InGaAl2P3Sb (Cm)

This crystal was derived from In2Al2As3Sb (Cm; itself made from InAs by substitution) by replacing As by P, then replacing 50% of the In by Ga in an ordered pattern.

How was it computed?
The geometry is from HSE06 (our DFT code, 420 eV cutoff) under symmetry constraints. Values from r2SCAN (our DFT code) and the machine-learned potential PET-OMat-S follow a separate relaxation.

Computing times, on virtual CPUs of a shared Intel Xeon server
Method | k-points | One run
HSE06 (our DFT code) | 4×4×3 | 3.7 min on 1 CPU
r2SCAN (our DFT code) | 6×6×4 | 5 min on 1 CPU
r2SCAN+D3(BJ)-ATM (our DFT code) | 6×6×4 | 2 min on 1 CPU
TASK (VASP) | 6×6×4 | not given
M06-2X (VASP) | 4×4×2 | not given
PET-OMat-S | n/a | under 1 s on 1 CPU
One run is the wall time to compute the 8-atom cell from scratch, at fixed geometry with those k-points, plus any analysis of its bands, orbitals and charges, which differs between methods. Semilocal runs correct the energies, forces and stresses of HSE06 (our DFT code) for a coarse k-mesh, and a single run's time leaves them out.

Spin-orbit coupling is left out of the properties listed below, though the crystal holds Sb. The formation energy's elemental references include orthorhombic P. The HSE06 k-mesh is coarse, which can put its gap about 0.05 eV off.

What does the calculation predict?
Method | Band gap (eV) | Formation energy (eV/atom) | Volume per atom (Å³) | Bulk modulus (GPa)
HSE06 | 1.57 | −0.457 | 23.61 | n/a
r2SCAN | 1.14 | −0.467 | 23.63 | n/a
PET-OMat-S | n/a | −0.354 | 24.17 | 64

In HSE06 the gap is indirect. M06-2X typically makes a semiconductor's gap 2.3 eV too wide. The hybrid M06-2X in the program VASP disagrees on the band gap, giving 3.64 eV.

What is known of its stability?
At 0 K, HSE06 finds no imaginary vibration at the zone centre. Its HSE06 energy of mixing from In2Al2P3Sb and Ga2Al2P3Sb in the Cm structure is −6 meV/atom.

Where are the atoms?
data_InGaAl2P3Sb
_symmetry_space_group_name_H-M 'Cm'
_symmetry_Int_Tables_number 8
_cell_length_a 13.382
_cell_length_b 4.06
_cell_length_c 7.058
_cell_angle_alpha 90
_cell_angle_beta 99.86
_cell_angle_gamma 90
loop_
_atom_site_label
_atom_site_fract_x
_atom_site_fract_y
_atom_site_fract_z
Al1 0.9269 0 0.2811
Al2 0.1846 0 0.0621
P1 0.0023 0 0.001
P2 0.747 0 0.2268
P3 0.2582 0 0.7765
Ga1 0.4375 0 0.8376
In1 0.702 0 0.567
Sb1 0.4914 0 0.4979